Relaxed structures: WMo3Se4Te4

One point defect at a time was put into WMo3Se4Te4: Se vacancy (next to 2 Mo and 1 W); Te vacancy (next to 3 Mo); Se-on-Te antisite (next to 1 Mo and 2 W). The perfect cell has 24 atoms. Its lattice was held, and the atoms relaxed.

WMo3Se4Te4 (Pmm2), relaxed in r2SCAN+rVV10:
{"group": "Pmm2", "cell": {"a": 3.427, "b": 13.781, "c": 5.913}, "sites": [["Mo", "1b", 0, 0.5, 0.6389], ["Mo", "1c", 0.5, 0, 0.8407], ["Mo", "1d", 0.5, 0.5, 0.1583], ["Se", "2g", 0, 0.1195, 0.6858], ["Se", "2g", 0, 0.3809, 0.3141], ["Te", "2h", 0.5, 0.1318, 0.1836], ["Te", "2h", 0.5, 0.3682, 0.816], ["W", "1a", 0, 0, 0.363]]}

WMo3Se4Te4 (Pmm2), relaxed in rVV10:
{"group": "Pmm2", "cell": {"a": 3.483, "b": 13.804, "c": 6.005}, "sites": [["Mo", "1b", 0, 0.5, 0.6383], ["Mo", "1c", 0.5, 0, 0.8413], ["Mo", "1d", 0.5, 0.5, 0.1576], ["Se", "2g", 0, 0.1214, 0.6866], ["Se", "2g", 0, 0.3791, 0.3134], ["Te", "2h", 0.5, 0.1339, 0.1844], ["Te", "2h", 0.5, 0.3662, 0.815], ["W", "1a", 0, 0, 0.3637]]}

A neutral Se vacancy (next to 2 Mo and 1 W) in WMo3Se4Te4 (Pmm2), 24-atom cell, relaxed in r2SCAN+rVV10:
23
Lattice="-3.427 0 -5.9134 3.427 0 -5.9134 0 -13.7814 0" pbc="T T T"
Se 0 -8.523 -10.009
Se 0 -5.246 -10.009
W 0 -0.004 -9.538
Mo 0 -6.885 -8.086
Se 0 -12.097 -7.719
Te -1.715 -8.699 -7.037
Te 1.715 -8.699 -7.037
Te -1.709 -5.061 -7.041
Te 1.709 -5.061 -7.041
Mo -1.658 -0.001 -6.872
Mo 1.658 -0.001 -6.872
Mo -1.712 -6.88 -5.016
Mo 1.712 -6.88 -5.016
Te -1.743 -12.005 -4.803
Te 1.743 -12.005 -4.803
Te -1.715 -1.813 -4.777
Te 1.715 -1.813 -4.777
Se 0 -8.521 -4.092
Se 0 -5.24 -4.093
W 0 -0.01 -3.727
Mo 0 -6.878 -2.171
Se 0 -12.168 -1.785
Se 0 -1.649 -1.833

A neutral Se vacancy (next to 2 Mo and 1 W) in WMo3Se4Te4 (Pmm2), 24-atom cell, relaxed in rVV10:
23
Lattice="-3.4828 0 -6.0047 3.4828 0 -6.0047 0 -13.8038 0" pbc="T T T"
Se 0 -8.563 -10.163
Se 0 -5.229 -10.162
W 0 -0.011 -9.672
Mo 0 -6.897 -8.21
Se 0 -12.08 -7.838
Te -1.736 -5.041 -7.151
Te 1.736 -5.041 -7.151
Te -1.743 -8.741 -7.146
Te 1.743 -8.741 -7.146
Mo -1.677 -0.002 -6.986
Mo 1.677 -0.002 -6.986
Mo -1.74 -6.892 -5.093
Mo 1.74 -6.892 -5.093
Te -1.771 -12.003 -4.875
Te 1.771 -12.003 -4.875
Te -1.744 -1.845 -4.855
Te 1.744 -1.845 -4.855
Se 0 -8.561 -4.154
Se 0 -5.223 -4.155
W 0 -0.015 -3.783
Mo 0 -6.89 -2.203
Se 0 -1.681 -1.86
Se 0 -12.163 -1.815

A neutral Te vacancy (next to 3 Mo) in WMo3Se4Te4 (Pmm2), 24-atom cell, relaxed in r2SCAN+rVV10:
23
Lattice="-3.427 0 -5.9134 3.427 0 -5.9134 0 -13.7814 0" pbc="T T T"
Se 0.011 -8.552 -9.939
Se -0.034 -5.298 -9.912
W -0.002 -13.75 -9.71
Mo 0.082 -6.921 -7.989
Se 0.004 -12.105 -7.799
Se -0.003 -1.62 -7.802
Te -1.714 -8.722 -6.97
Te -1.714 -5.137 -7.014
Te 1.714 -5.067 -6.959
Mo 1.714 -13.759 -6.886
Mo -1.714 -13.75 -6.886
Mo 1.714 -6.914 -5.001
Te -1.714 -11.937 -4.856
Te 1.714 -11.933 -4.868
Mo -1.714 -6.919 -4.946
Te -1.714 -1.785 -4.857
Te 1.714 -1.788 -4.855
Se -0.011 -8.552 -4.025
Se 0.034 -5.298 -3.998
W 0.002 -13.75 -3.796
Mo -0.082 -6.921 -2.075
Se -0.004 -12.105 -1.886
Se 0.003 -1.62 -1.888

A neutral Te vacancy (next to 3 Mo) in WMo3Se4Te4 (Pmm2), 24-atom cell, relaxed in rVV10:
23
Lattice="-3.4828 0 -6.0047 3.4828 0 -6.0047 0 -13.8038 0" pbc="T T T"
Se 0.009 -8.596 -10.099
Se -0.033 -5.285 -10.072
W -0.003 -13.772 -9.853
Mo 0.09 -6.937 -8.117
Se 0.005 -12.096 -7.913
Se -0.004 -1.649 -7.915
Te -1.741 -8.764 -7.088
Te -1.741 -5.126 -7.128
Te 1.741 -5.044 -7.074
Mo -1.741 -13.771 -6.987
Mo 1.741 -13.781 -6.987
Mo 1.741 -6.929 -5.089
Mo -1.741 -6.935 -5.028
Te -1.741 -11.928 -4.924
Te 1.741 -11.922 -4.937
Te -1.741 -1.816 -4.925
Te 1.741 -1.819 -4.923
Se -0.009 -8.596 -4.094
Se 0.033 -5.285 -4.067
W 0.003 -13.772 -3.848
Mo -0.09 -6.937 -2.112
Se -0.005 -12.096 -1.908
Se 0.004 -1.649 -1.911

A neutral Se-on-Te antisite (next to 1 Mo and 2 W) in WMo3Se4Te4 (Pmm2), 24-atom cell, relaxed in r2SCAN+rVV10:
24
Lattice="-3.427 0 -5.9134 3.427 0 -5.9134 0 -13.7814 0" pbc="T T T"
Se -0.003 -8.518 -9.952
Se 0.004 -5.234 -9.954
W 0.032 -0.038 -9.714
Mo -0.002 -6.875 -8.032
Se -0.005 -12.178 -7.793
Se -0.001 -1.678 -7.79
Te -1.714 -8.695 -6.987
Te 1.714 -8.692 -6.985
Te -1.714 -5.057 -6.976
Te 1.714 -5.062 -6.986
Mo 1.714 -0.033 -6.873
Mo -1.714 -0.031 -6.842
Mo -1.714 -6.882 -4.96
Mo 1.714 -6.874 -4.96
Te -1.714 -11.955 -4.845
Te 1.714 -12.012 -4.836
Te 1.714 -1.846 -4.84
Se -1.714 -1.632 -4.842
Se 0.003 -8.518 -4.039
Se -0.004 -5.234 -4.04
W -0.032 -0.038 -3.801
Mo 0.002 -6.875 -2.119
Se 0.005 -12.178 -1.88
Se 0.001 -1.678 -1.876

A neutral Se-on-Te antisite (next to 1 Mo and 2 W) in WMo3Se4Te4 (Pmm2), 24-atom cell, relaxed in rVV10:
24
Lattice="-3.4828 0 -6.0047 3.4828 0 -6.0047 0 -13.8038 0" pbc="T T T"
Se -0.003 -8.557 -10.111
Se 0.005 -5.214 -10.113
W 0.033 -0.04 -9.858
Mo -0.002 -6.885 -8.162
Se -0.004 -12.172 -7.908
Se -0.001 -1.708 -7.903
Te -1.741 -8.736 -7.102
Te 1.741 -8.733 -7.1
Te -1.741 -5.036 -7.09
Te 1.741 -5.042 -7.102
Mo 1.741 -0.034 -6.974
Mo -1.741 -0.032 -6.942
Mo -1.741 -6.893 -5.042
Mo 1.741 -6.884 -5.042
Te 1.741 -12.005 -4.904
Te -1.741 -11.946 -4.914
Te 1.741 -1.879 -4.908
Se -1.741 -1.664 -4.911
Se 0.003 -8.557 -4.107
Se -0.005 -5.214 -4.108
W -0.033 -0.04 -3.854
Mo 0.002 -6.885 -2.157
Se 0.004 -12.172 -1.903
Se 0.001 -1.708 -1.899
